Relaxed structures: Ba8Mg

Films of Ba8Mg were cut with (100), (110) or (101) faces. Each has the bulk's composition, and bare surfaces. The in-plane lattice was held at the bulk's, and all atoms relaxed.

The (100) surface of Ba8Mg (I4/mmm), 14.2 Å film, relaxed in r2SCAN (VASP):
18
Lattice="14.5478 0 0 0 5.0048 0 0 0 24.7823" pbc="T T F"
Ba 0 0 6.125
Ba 5.167 0 6.651
Ba 9.381 0 6.651
Mg 7.274 2.502 8.781
Ba 2.367 2.502 8.854
Ba 12.181 2.502 8.854
Ba 5.121 0 10.943
Ba 9.427 0 10.943
Ba 0 0 11.113
Ba 7.274 2.502 13.669
Ba 2.153 2.502 13.839
Ba 12.394 2.502 13.839
Ba 4.907 0 15.928
Ba 9.641 0 15.928
Mg 0 0 16.001
Ba 2.107 2.502 18.131
Ba 12.441 2.502 18.131
Ba 7.274 2.502 18.657

The (100) surface of Ba8Mg (I4/mmm), 14.2 Å film, relaxed in PBEsol (Quantum ESPRESSO):
18
Lattice="14.1936 0 0 0 4.7511 0 0 0 24.7823" pbc="T T F"
Ba 0 0 6.259
Ba 5.017 0 6.77
Ba 9.177 0 6.77
Ba 2.294 2.376 8.931
Mg 7.097 2.376 8.908
Ba 11.9 2.376 8.931
Ba 4.973 0 11.005
Ba 9.221 0 11.005
Ba 0 0 11.147
Ba 7.097 2.376 13.636
Ba 2.124 2.376 13.777
Ba 12.07 2.376 13.777
Mg 0 0 15.874
Ba 4.803 0 15.851
Ba 9.391 0 15.851
Ba 2.08 2.376 18.012
Ba 12.114 2.376 18.012
Ba 7.097 2.376 18.524

The (110) surface of Ba8Mg (I4/mmm), 10.1 Å film, relaxed in r2SCAN (VASP):
9
Lattice="10.5867 -0.0633 0 -1.1539 4.87 0 0 0 19.751" pbc="T T F"
Ba 6.697 1.587 6.257
Ba 2.736 3.22 6.257
Ba 0 0 7.174
Ba 3.106 0.736 9.876
Mg -0.577 2.435 9.876
Ba 6.327 4.071 9.876
Ba 0 0 12.577
Ba 6.697 1.587 13.494
Ba 2.736 3.22 13.494

The (110) surface of Ba8Mg (I4/mmm), 10.1 Å film, relaxed in PBEsol (Quantum ESPRESSO):
9
Lattice="10.3137 0.0024 0 -1.0954 4.6231 0 0 0 19.751" pbc="T T F"
Ba 6.535 1.548 6.33
Ba 2.683 3.077 6.33
Ba 0 0 7.172
Ba 3.03 0.718 9.876
Mg -0.548 2.312 9.876
Ba 6.188 3.907 9.876
Ba 0 0 12.579
Ba 6.535 1.548 13.421
Ba 2.683 3.077 13.421

The (101) surface of Ba8Mg (I4/mmm), 9.0 Å film, relaxed in r2SCAN (VASP):
18
Lattice="10.5867 -0.0142 0 -0.5769 10.5709 0 0 0 20.6714" pbc="T T F"
Ba 6.796 3.58 6.466
Ba 2.416 0.716 6.703
Ba 9.423 8.106 6.703
Ba 2.028 4.907 7.463
Ba 5.218 8.27 7.463
Mg 9.375 1.135 8.207
Ba 5.807 1.266 9.91
Ba 9.054 4.691 9.91
Ba 1.676 8.435 10.01
Ba 4.954 5.327 10.662
Ba 1.399 1.925 10.762
Ba 8.162 9.057 10.762
Mg 8.418 2.042 12.464
Ba 1.411 5.492 13.208
Ba 4.601 8.855 13.208
Ba 4.79 2.475 13.969
Ba 7.792 5.642 13.969
Ba -0.167 10.182 14.205

The (101) surface of Ba8Mg (I4/mmm), 9.0 Å film, relaxed in PBEsol (Quantum ESPRESSO):
18
Lattice="10.3137 0.0005 0 -0.5477 10.2992 0 0 0 20.6714" pbc="T T F"
Ba 6.489 3.627 6.66
Ba 2.398 0.693 6.812
Ba 9.201 7.869 6.812
Ba 1.979 4.779 7.585
Ba 5.099 8.069 7.585
Mg 9.098 1.153 8.284
Ba 5.615 1.233 9.944
Ba 8.833 4.627 9.944
Ba 1.653 8.212 10.013
Ba 1.41 1.886 10.727
Ba 4.823 5.206 10.659
Ba 7.958 8.792 10.727
Mg 8.24 1.967 12.388
Ba 1.378 5.349 13.086
Ba 4.497 8.639 13.086
Ba 4.627 2.426 13.859
Ba 7.589 5.55 13.859
Ba -0.012 9.791 14.011
